Monoclinic Li2Ti7Cr2O19 from first principles

The starting structure is that of Na2Ti9O19 (C2/m), with the Ti on one of its sites replaced by Cr, and Na replaced by Li.

VASP relaxed the atoms and the lattice in PBE+U, with PBE PAW potentials (Li_sv, O, Ti_pv, Cr_pv), a 520 eV cutoff, Gaussian smearing of 0.05 eV, U = 3.7 eV on Cr d and 6×6×2 k-points along the computed cell's own vectors. r2SCAN was run once at that geometry, with no U, from the same starting spins. Its potential for Cr has the 3p shell in the core. The spins are collinear and spin–orbit coupling is left out, so no moment has an orbital part. An atom's moment is the part within a sphere round it, so the atoms' moments needn't add up to the cell's. In a test, such moments on V to Ni lay typically 0.2 to 0.4 μB from measured ordered moments. In a test, a search of spin orders like the one below ended with antiparallel spins for three in four known antiferromagnets, and with parallel ones for seven in eight ferromagnets.

Computing times, on virtual CPUs of a shared server
Method | k-points | Work | Runs | Total CPU time
PBE+U (VASP) | 6×6×2 | 1 cell of 30 atoms, relaxed | 5 | 6.7 h
r2SCAN (VASP) | 6×6×2 | 1 cell of 30 atoms, fixed geometry | 1 | 3.1 h
A total includes any relaxation, mostly from another method's geometry, and further runs for band edges, spin states, other properties or references, whose cells and meshes can differ.

The atoms moved far, or the cell changed much in shape, as it relaxed. So its bonds may not be those of the starting structure. The PBE+U formation energy is against the pure elements, each relaxed by the same method but with no U on Cr. It includes the fitted corrections of Wang et al. (2021) that the Materials Project uses: −0.687 eV for each O and −1.999 eV for each Cr. In a test on known compounds, such values lay typically 0.05 eV per atom from measured enthalpies, and over 0.18 in one case of ten. It doesn't show whether the crystal is stable against other compounds.

The crystal is monoclinic (C2/m). Its 30-atom cell in fractional coordinates:
a, b, c = 6.411, 6.411, 15.755 Å; α, β, γ = 104.45°, 104.45°, 34.32°
Li 0.6374 0.6374 0.4355
Li 0.3626 0.3626 0.5645
O 0.7479 0.7479 0.7299
O 0.8648 0.8648 0.9978
O 0.9322 0.9322 0.2586
O 0.6429 0.6429 0.8792
O 0.0678 0.0678 0.7414
O 0.1352 0.1352 0.0022
O 0.3571 0.3571 0.1208
O 0.0979 0.0979 0.4158
O 0.6309 0.6309 0.3041
O 0.2521 0.2521 0.2701
O 0.852 0.852 0.4054
O 0.7301 0.7301 0.1482
O 0.2699 0.2699 0.8518
O 0.3691 0.3691 0.6959
O 0.5 0.5 0.5
O 0.0528 0.0528 0.1534
O 0.9472 0.9472 0.8466
O 0.9021 0.9021 0.5842
O 0.148 0.148 0.5946
Ti 0.8083 0.8083 0.8823
Ti 0.1917 0.1917 0.1177
Ti 0.0878 0.0878 0.2959
Ti 0.8964 0.8964 0.1219
Ti 0 0 0.5
Ti 0.9122 0.9122 0.7041
Ti 0.1036 0.1036 0.8781
Cr 0.2095 0.2095 0.7078
Cr 0.7905 0.7905 0.2922

Spin moments in μB, in the same order of atoms:
PBE+U: 0.00 0.00 −0.06 0.00 0.01 0.00 −0.01 0.00 0.00 0.00 0.01 0.06 0.17 0.01 −0.01 −0.01 0.00 0.00 0.00 0.00 −0.17 0.00 0.00 −0.03 0.00 0.00 0.03 0.00 2.22 −2.22
r2SCAN: 0.00 0.00 −0.05 0.00 −0.01 0.00 0.01 0.00 0.00 0.00 0.00 0.05 0.16 0.01 −0.01 0.00 0.00 0.00 0.00 0.00 −0.16 0.00 0.00 −0.04 −0.01 0.00 0.04 0.01 2.13 −2.13

Net spin moment of the 30-atom cell: PBE+U gives 0.00 μB, r2SCAN gives 0.00 μB
Formation energy: PBE+U gives −3.074 eV/atom
Volume: PBE+U gives 11.75 Å³ per atom

In PBE+U the state given has antiparallel spins that cancel, and a gap at the computed k-points. Its spins started with sizes of 4 μB on Cr. The crystal was first relaxed from a start with parallel spins, and one other pattern of signs was then tried at that geometry. That lay 1 meV per atom of Cr below the first state, so it was relaxed in its turn and is the one given. The first had parallel spins, with a net moment of 4.00 μB for this cell. So small a difference leaves the true order open. The relaxation kept the symmetry of the atoms and their starting spins. Any distortions of under 0.02 Å were then averaged out.